Relaxed structures: BaAu2P4

Hydrostatic pressure was applied to BaAu2P4. The atoms and the lattice relaxed at each pressure.

BaAu2P4 (Fddd), relaxed in HSE06 (VASP):
{"group": "Fddd", "origin": 2, "cell": {"a": 6.39, "b": 9.092, "c": 22.502}, "sites": [["Au", "16g", 0.125, 0.125, 0.4601], ["Ba", "8b", 0.125, 0.125, 0.625], ["P", "32h", 0.0623, 0.0126, 0.0455]]}

BaAu2P4 (Fddd), relaxed in PBEsol (GPAW):
{"group": "Fddd", "origin": 2, "cell": {"a": 6.589, "b": 8.741, "c": 21.534}, "sites": [["Au", "16g", 0.125, 0.125, 0.4629], ["Ba", "8b", 0.125, 0.125, 0.625], ["P", "32h", 0.063, 0.0077, 0.0479]]}

BaAu2P4 (Fddd), at 2 GPa, relaxed in HSE06 (VASP):
{"group": "Fddd", "origin": 2, "cell": {"a": 6.439, "b": 8.885, "c": 21.713}, "sites": [["Au", "16g", 0.125, 0.125, 0.4604], ["Ba", "8b", 0.125, 0.125, 0.625], ["P", "32h", 0.0619, 0.0106, 0.047]]}

BaAu2P4 (Fddd), at 2 GPa, relaxed in PBEsol (GPAW):
{"group": "Fddd", "origin": 2, "cell": {"a": 6.594, "b": 8.592, "c": 21.016}, "sites": [["Au", "16g", 0.125, 0.125, 0.4629], ["Ba", "8b", 0.125, 0.125, 0.625], ["P", "32h", 0.0621, 0.0062, 0.049]]}

BaAu2P4 (Fddd), at 2 GPa, relaxed in r2SCAN (VASP):
{"group": "Fddd", "origin": 2, "cell": {"a": 6.473, "b": 8.896, "c": 21.623}, "sites": [["Au", "16g", 0.125, 0.125, 0.4608], ["Ba", "8b", 0.125, 0.125, 0.625], ["P", "32h", 0.0636, 0.0104, 0.0471]]}

BaAu2P4 (Fddd), at 4 GPa, relaxed in HSE06 (VASP):
{"group": "Fddd", "origin": 2, "cell": {"a": 6.461, "b": 8.724, "c": 21.189}, "sites": [["Au", "16g", 0.125, 0.125, 0.4605], ["Ba", "8b", 0.125, 0.125, 0.625], ["P", "32h", 0.0614, 0.0091, 0.0481]]}

BaAu2P4 (Fddd), at 4 GPa, relaxed in PBEsol (GPAW):
{"group": "Fddd", "origin": 2, "cell": {"a": 6.588, "b": 8.469, "c": 20.643}, "sites": [["Au", "16g", 0.125, 0.125, 0.4629], ["Ba", "8b", 0.125, 0.125, 0.625], ["P", "32h", 0.0611, 0.0051, 0.0499]]}

BaAu2P4 (Fddd), at 4 GPa, relaxed in r2SCAN (VASP):
{"group": "Fddd", "origin": 2, "cell": {"a": 6.484, "b": 8.757, "c": 21.164}, "sites": [["Au", "16g", 0.125, 0.125, 0.4609], ["Ba", "8b", 0.125, 0.125, 0.625], ["P", "32h", 0.063, 0.0091, 0.0481]]}

BaAu2P4 (Fddd), at 6 GPa, relaxed in HSE06 (VASP):
{"group": "Fddd", "origin": 2, "cell": {"a": 6.473, "b": 8.589, "c": 20.797}, "sites": [["Au", "16g", 0.125, 0.125, 0.4607], ["Ba", "8b", 0.125, 0.125, 0.625], ["P", "32h", 0.0607, 0.0078, 0.049]]}

BaAu2P4 (Fddd), at 6 GPa, relaxed in PBEsol (GPAW):
{"group": "Fddd", "origin": 2, "cell": {"a": 6.578, "b": 8.364, "c": 20.356}, "sites": [["Au", "16g", 0.125, 0.125, 0.4629], ["Ba", "8b", 0.125, 0.125, 0.625], ["P", "32h", 0.0601, 0.0041, 0.0506]]}

BaAu2P4 (Fddd), at 6 GPa, relaxed in r2SCAN (VASP):
{"group": "Fddd", "origin": 2, "cell": {"a": 6.486, "b": 8.641, "c": 20.805}, "sites": [["Au", "16g", 0.125, 0.125, 0.461], ["Ba", "8b", 0.125, 0.125, 0.625], ["P", "32h", 0.0623, 0.0081, 0.0488]]}
